NdRuO3 (Pm-3m)

This crystal was modelled from NdFeO3 (Pm-3m; itself made from NdCoO3 by substitution) by replacing Fe by Co, then replacing Co by Ru.

We optimised the atoms and lattice with plane-wave PBE in VASP, keeping the symmetry. We then ran TPSS (VASP) on the result. For comparison we relaxed it with the machine-learned potential SevenNet-0.

Computing times, on virtual CPUs of a shared server
Method | k-points | One run
PBE (VASP) | 9×9×9 | 2.4 min on 1 CPU
TPSS (VASP) | 9×9×9 | 8.5 min on 1 CPU
SevenNet-0 | n/a | under 1 s on 1 CPU
One run is the wall time to compute the 5-atom cell from scratch, at fixed geometry with those k-points, plus any analysis of its bands, orbitals and charges, which differs between methods.

A machine-learned potential finds that this structure, once disturbed, distorts and gains at least 276 meV per atom. The density of states is a broadened average over interpolated bands, and can be 20% or more from the value at the Fermi level itself. PBE often misses the gap of magnetic compounds like this one. PBE: Without U the 4f levels lie too near the Fermi level. TPSS: Without U the 4f levels lie too near the Fermi level. Bulk NdRuO3 was computed with one antiparallel order, which can lower its symmetry. At its relaxed geometry under PBE, the parallel order ends about 20 meV per magnetic atom higher, and no other order was tried.

The crystal is cubic (Pm-3m). Its primitive cell in extended XYZ format, in Å:
5
Lattice="3.9583 0 0 0 3.9583 0 0 0 3.9583" pbc="T T T"
O 0 1.979 1.979
O 1.979 0 1.979
O 1.979 1.979 0
Ru 1.979 1.979 1.979
Nd 0 0 0

Property | Method and value
Formation energy (eV/atom) | PBE gives −1.894
Spin moment per atom (μB) | PBE gives 0.42, TPSS gives 0.40
Volume per atom (Å³) | PBE gives 12.40, SevenNet-0 gives 12.48
Density of states at E_F (states/eV per atom) | PBE gives 1.66, TPSS gives 1.49

It has no band gap in PBE, and the states at the Fermi level are mainly Nd f and Ru d. All-electron LDA in the program FLEUR disagrees on the density of states at E_F, giving 2.76 states/eV per atom.

At 0 K, SevenNet-0 finds it unstable, with imaginary vibration at the zone centre (down to 256i cm⁻¹).